Relaxed structures: MoCo3Si4

In MoCo3Si4, every Mo atom was replaced by V, Nb or W. Each began in the structure of MoCo3Si4, and the atoms and the lattice relaxed within its symmetry.

MoCo3Si4 (R3), relaxed in LDA (VASP):
{"group": "R3", "cell": {"a": 6.336, "c": 7.95}, "sites": [["Co", "9b", 0.0181, 0.7656, 0.6211], ["Mo", "3a", 0, 0, 0.1359], ["Si", "3a", 0, 0, 0.8333], ["Si", "9b", 0.1122, 0.4084, 0.0559]]}

VCo3Si4 (R3), relaxed in r2SCAN (our DFT code):
{"group": "R3", "cell": {"a": 6.307, "c": 7.867}, "sites": [["Co", "9b", 0.0191, 0.7599, 0.6212], ["Si", "3a", 0, 0, 0.8376], ["Si", "9b", 0.1095, 0.4049, 0.0536], ["V", "3a", 0, 0, 0.138]]}

VCo3Si4 (R3), relaxed in LDA (VASP):
{"group": "R3", "cell": {"a": 6.262, "c": 7.82}, "sites": [["Co", "9b", 0.0207, 0.7606, 0.621], ["Si", "3a", 0, 0, 0.8375], ["Si", "9b", 0.1093, 0.4044, 0.0536], ["V", "3a", 0, 0, 0.1389]]}

NbCo3Si4 (R3), relaxed in LDA (VASP):
{"group": "R3", "cell": {"a": 6.373, "c": 8.155}, "sites": [["Co", "9b", 0.0195, 0.764, 0.6197], ["Nb", "3a", 0, 0, 0.1351], ["Si", "3a", 0, 0, 0.8282], ["Si", "9b", 0.112, 0.4167, 0.0592]]}

WCo3Si4 (R3), relaxed in LDA (VASP):
{"group": "R3", "cell": {"a": 6.363, "c": 7.947}, "sites": [["Co", "9b", 0.0185, 0.7637, 0.621], ["Si", "3a", 0, 0, 0.8307], ["Si", "9b", 0.1113, 0.4101, 0.057], ["W", "3a", 0, 0, 0.1355]]}
